Relaxed structures: KBi2

In KBi2, every K atom was replaced by Rb or Cs. Each began in the structure of KBi2, and the atoms and the lattice relaxed within its symmetry.

KBi2 (Fd-3m), relaxed in PBEsol (VASP):
{"group": "Fd-3m", "origin": 2, "cell": {"a": 9.406}, "sites": [["Bi", "16c", 0, 0, 0], ["K", "8b", 0.125, 0.125, 0.625]]}

KBi2 (Fd-3m), relaxed in LDA (GPAW):
{"group": "Fd-3m", "origin": 2, "cell": {"a": 9.276}, "sites": [["Bi", "16c", 0, 0, 0], ["K", "8b", 0.125, 0.125, 0.625]]}

KBi2 (Fd-3m), relaxed in optB88-vdW (CP2K):
{"group": "Fd-3m", "origin": 2, "cell": {"a": 9.646}, "sites": [["Bi", "16c", 0, 0, 0], ["K", "8b", 0.125, 0.125, 0.625]]}

RbBi2 (Fd-3m), relaxed in PBEsol (VASP):
{"group": "Fd-3m", "origin": 2, "cell": {"a": 9.493}, "sites": [["Bi", "16c", 0, 0, 0], ["Rb", "8b", 0.125, 0.125, 0.625]]}

RbBi2 (Fd-3m), relaxed in LDA (GPAW):
{"group": "Fd-3m", "origin": 2, "cell": {"a": 9.37}, "sites": [["Bi", "16c", 0, 0, 0], ["Rb", "8b", 0.125, 0.125, 0.625]]}

RbBi2 (Fd-3m), relaxed in optB88-vdW (CP2K):
{"group": "Fd-3m", "origin": 2, "cell": {"a": 9.755}, "sites": [["Bi", "16c", 0, 0, 0], ["Rb", "8b", 0.125, 0.125, 0.625]]}

CsBi2 (Fd-3m), relaxed in PBEsol (VASP):
{"group": "Fd-3m", "origin": 2, "cell": {"a": 9.609}, "sites": [["Bi", "16c", 0, 0, 0], ["Cs", "8b", 0.125, 0.125, 0.625]]}

CsBi2 (Fd-3m), relaxed in LDA (GPAW):
{"group": "Fd-3m", "origin": 2, "cell": {"a": 9.49}, "sites": [["Bi", "16c", 0, 0, 0], ["Cs", "8b", 0.125, 0.125, 0.625]]}

CsBi2 (Fd-3m), relaxed in optB88-vdW (CP2K):
{"group": "Fd-3m", "origin": 2, "cell": {"a": 9.916}, "sites": [["Bi", "16c", 0, 0, 0], ["Cs", "8b", 0.125, 0.125, 0.625]]}

RbBi2 (Fd-3m), held on the lattice of KBi2, relaxed in PBEsol (VASP):
{"group": "Fd-3m", "origin": 2, "cell": {"a": 9.406}, "sites": [["Bi", "16c", 0, 0, 0], ["Rb", "8b", 0.125, 0.125, 0.625]]}

RbBi2 (Fd-3m), held on the lattice of KBi2, relaxed in LDA (GPAW):
{"group": "Fd-3m", "origin": 2, "cell": {"a": 9.277}, "sites": [["Bi", "16c", 0, 0, 0], ["Rb", "8b", 0.125, 0.125, 0.625]]}

RbBi2 (Fd-3m), held on the lattice of KBi2, relaxed in optB88-vdW (CP2K):
{"group": "Fd-3m", "origin": 2, "cell": {"a": 9.646}, "sites": [["Bi", "16c", 0, 0, 0], ["Rb", "8b", 0.125, 0.125, 0.625]]}
